Relaxed structures: LaYO3

Biaxial strain was applied to LaYO3 in the (001) plane. Positive strain is tensile. The atoms and the rest of the lattice relaxed, so that the only stress is the imposed one.

LaYO3 (Pnma), -2.4% biaxial strain in the (001) plane, relaxed in r2SCAN:
{"group": "Pnma", "cell": {"a": 5.943, "b": 8.322, "c": 6.007}, "sites": [["La", "4c", 0.0452, 0.25, 0.4898], ["O", "4c", 0.0573, 0.75, 0.1297], ["O", "8d", 0.1909, 0.5663, 0.6928], ["Y", "4a", 0, 0, 0]]}

LaYO3 (Pnma), -2.4% biaxial strain in the (001) plane, relaxed in PBEsol:
{"group": "Pnma", "cell": {"a": 5.898, "b": 8.269, "c": 5.964}, "sites": [["La", "4c", 0.0463, 0.25, 0.4881], ["O", "4c", 0.0586, 0.75, 0.1321], ["O", "8d", 0.1927, 0.5682, 0.6949], ["Y", "4a", 0, 0, 0]]}

LaYO3 (Pnma), -1.2% biaxial strain in the (001) plane, relaxed in r2SCAN:
{"group": "Pnma", "cell": {"a": 6.016, "b": 8.424, "c": 5.945}, "sites": [["La", "4c", 0.0472, 0.25, 0.487], ["O", "4c", 0.0586, 0.75, 0.1297], ["O", "8d", 0.1924, 0.5677, 0.6924], ["Y", "4a", 0, 0, 0]]}

LaYO3 (Pnma), -1.2% biaxial strain in the (001) plane, relaxed in PBEsol:
{"group": "Pnma", "cell": {"a": 5.97, "b": 8.37, "c": 5.902}, "sites": [["La", "4c", 0.0483, 0.25, 0.4851], ["O", "4c", 0.06, 0.75, 0.132], ["O", "8d", 0.1944, 0.5698, 0.6947], ["Y", "4a", 0, 0, 0]]}

LaYO3 (Pnma), +1.2% biaxial strain in the (001) plane, relaxed in r2SCAN:
{"group": "Pnma", "cell": {"a": 6.162, "b": 8.629, "c": 5.823}, "sites": [["La", "4c", 0.0508, 0.25, 0.4816], ["O", "4c", 0.06, 0.75, 0.1297], ["O", "8d", 0.1951, 0.5704, 0.6917], ["Y", "4a", 0, 0, 0]]}

LaYO3 (Pnma), +1.2% biaxial strain in the (001) plane, relaxed in PBEsol:
{"group": "Pnma", "cell": {"a": 6.115, "b": 8.574, "c": 5.779}, "sites": [["La", "4c", 0.0519, 0.25, 0.4799], ["O", "4c", 0.0612, 0.75, 0.1314], ["O", "8d", 0.1968, 0.5722, 0.6936], ["Y", "4a", 0, 0, 0]]}

LaYO3 (Pnma), +2.4% biaxial strain in the (001) plane, relaxed in r2SCAN:
{"group": "Pnma", "cell": {"a": 6.235, "b": 8.731, "c": 5.761}, "sites": [["La", "4c", 0.0524, 0.25, 0.4789], ["O", "4c", 0.0599, 0.75, 0.1298], ["O", "8d", 0.1965, 0.5717, 0.6915], ["Y", "4a", 0, 0, 0]]}

LaYO3 (Pnma), +2.4% biaxial strain in the (001) plane, relaxed in PBEsol:
{"group": "Pnma", "cell": {"a": 6.188, "b": 8.675, "c": 5.717}, "sites": [["La", "4c", 0.0536, 0.25, 0.4772], ["O", "4c", 0.0611, 0.75, 0.1313], ["O", "8d", 0.1981, 0.5735, 0.6933], ["Y", "4a", 0, 0, 0]]}

LaYO3 (Pnma), +2.4% biaxial strain in the (001) plane, other dimensions held, relaxed in r2SCAN:
{"group": "Pnma", "cell": {"a": 6.235, "b": 8.731, "c": 5.884}, "sites": [["La", "4c", 0.0484, 0.25, 0.4812], ["O", "4c", 0.0609, 0.75, 0.1313], ["O", "8d", 0.1961, 0.5713, 0.6934], ["Y", "4a", 0, 0, 0]]}

LaYO3 (Pnma), +2.4% biaxial strain in the (001) plane, other dimensions held, relaxed in PBEsol:
{"group": "Pnma", "cell": {"a": 6.188, "b": 8.675, "c": 5.841}, "sites": [["La", "4c", 0.0496, 0.25, 0.4791], ["O", "4c", 0.0622, 0.75, 0.1332], ["O", "8d", 0.1982, 0.5734, 0.6959], ["Y", "4a", 0, 0, 0]]}
